Computed properties of W2Hf2S3Te5 (Pm)

This crystal was modelled from W2Mo2S3Te5 (Pm; itself made from MoTe2 by substitution) by replacing Mo by Hf.

How was it computed?
We optimised the atoms and lattice with plane-wave rev-vdW-DF2 in VASP, keeping the symmetry. We then ran r2SCAN+rVV10 (VASP) on the result.

Computing times, on virtual CPUs of a shared server
Method | k-points | One run
rev-vdW-DF2 (VASP) | 6×10×3 | 2.5 min on 8 CPUs
r2SCAN+rVV10 (VASP) | 6×10×3 | 6.5 min on 4 CPUs
One run is the wall time to compute the 12-atom cell from scratch, at fixed geometry with those k-points, plus any analysis of its bands, orbitals and charges, which differs between methods.

The density of states is a broadened average over interpolated bands, and can be 20% or more from the value at the Fermi level itself. The formation energy's elemental references include the S8 molecule.

Where are the atoms?
data_W2Hf2S3Te5
_symmetry_space_group_name_H-M 'Pm'
_symmetry_Int_Tables_number 6
_cell_length_a 6.229
_cell_length_b 3.346
_cell_length_c 13.878
_cell_angle_alpha 90
_cell_angle_beta 92.02
_cell_angle_gamma 90
loop_
_atom_site_label
_atom_site_fract_x
_atom_site_fract_y
_atom_site_fract_z
S1 0.8508 0.5 0.3693
S2 0.3134 0 0.1542
S3 0.3171 0 0.3741
Hf1 0.6479 0 0.2697
Hf2 0.3287 0 0.7418
Te1 0.6673 0 0.6091
Te2 0.8322 0.5 0.1185
Te3 0.6865 0 0.874
Te4 0.1512 0.5 0.5912
Te5 0.1763 0.5 0.8942
W1 0.8607 0.5 0.7422
W2 0.1679 0.5 0.2618

What does the calculation predict?
Property | rev-vdW-DF2 | r2SCAN+rVV10
Formation energy (eV/atom) | −0.584 | n/a
Volume per atom (Å³) | 24.09 | n/a
Density of states within 0.4 eV of E_F (states/eV per atom) | 0.57 | 0.51

It has no band gap in rev-vdW-DF2, and the states at the Fermi level are mainly W d, Te p and Hf d.